Magnetic moments of CrAsO4 (Pnma)

The starting structure is Materials Project mp-19077.

VASP relaxed the atoms and the lattice in PBE+U, with PBE PAW potentials (O, Cr_pv, As), a 520 eV cutoff, Gaussian smearing of 0.05 eV, U = 3.7 eV on Cr d and 3×4×5 k-points along the computed cell's own vectors. r2SCAN was run once at that geometry, with no U, from the same starting spins. Its potential for Cr has the 3p shell in the core. The spins are collinear and spin–orbit coupling is left out, so no moment has an orbital part. An atom's moment is the part within a sphere round it, so the atoms' moments needn't add up to the cell's. In a test, such moments on V to Ni lay typically 0.2 to 0.4 μB from measured ordered moments. In a test, a search of spin orders like the one below ended with antiparallel spins for three in four known antiferromagnets, and with parallel ones for seven in eight ferromagnets.

Computing times, on virtual CPUs of a shared server
Method | k-points | Work | Runs | Total CPU time
PBE+U (VASP) | 3×4×5 | 1 cell of 24 atoms, relaxed | 4 | 90 min
r2SCAN (VASP) | 3×4×5 | 1 cell of 24 atoms, fixed geometry | 1 | 53 min
A total includes any relaxation, mostly from another method's geometry, and further runs for band edges, spin states, other properties or references, whose cells and meshes can differ.

The PBE+U formation energy is against the pure elements, each relaxed by the same method but with no U on Cr. It includes the fitted corrections of Wang et al. (2021) that the Materials Project uses: −0.687 eV for each O and −1.999 eV for each Cr. In a test on known compounds, such values lay typically 0.05 eV per atom from measured enthalpies, and over 0.18 in one case of ten. It doesn't show whether the crystal is stable against other compounds.

The crystal is orthorhombic, Pnma (No. 62), with a = 9.132 Å, b = 6.432 Å, c = 4.867 Å. These and the sites are of the conventional cell, and the computed one has 24 atoms.

Element | Site | Position | Spin moment in PBE+U (μB) | Spin moment in r2SCAN (μB)
O | 8d | 0.1256, 0.0250, 0.6741 | 0.00 | 0.01
O | 4c | 0.1137, 1/4, 0.1843 | −0.03 | −0.02
O | 4c | 0.1290, 3/4, 0.0855 | −0.03 | −0.02
Cr | 4a | 0, 0, 0 | 2.94 | 2.89
As | 4c | 0.1800, 1/4, 0.5237 | 0.02 | 0.03

Net spin moment of the 24-atom cell: PBE+U gives 12.00 μB, r2SCAN gives 12.00 μB
Formation energy: PBE+U gives −1.950 eV/atom
Volume: PBE+U gives 11.91 Å³ per atom

In PBE+U the state given has parallel spins, and a gap at the computed k-points. Its spins started with sizes of 4 μB on Cr. The crystal was first relaxed from a start with parallel spins, and two other patterns of signs were then tried at that geometry. The first state is the one given. The nearest other had antiparallel spins that cancel, and lay 3 meV per atom of Cr above it. So small a difference leaves the true order open. The relaxation kept the symmetry of the atoms and their starting spins. Any distortions of under 0.02 Å were then averaged out.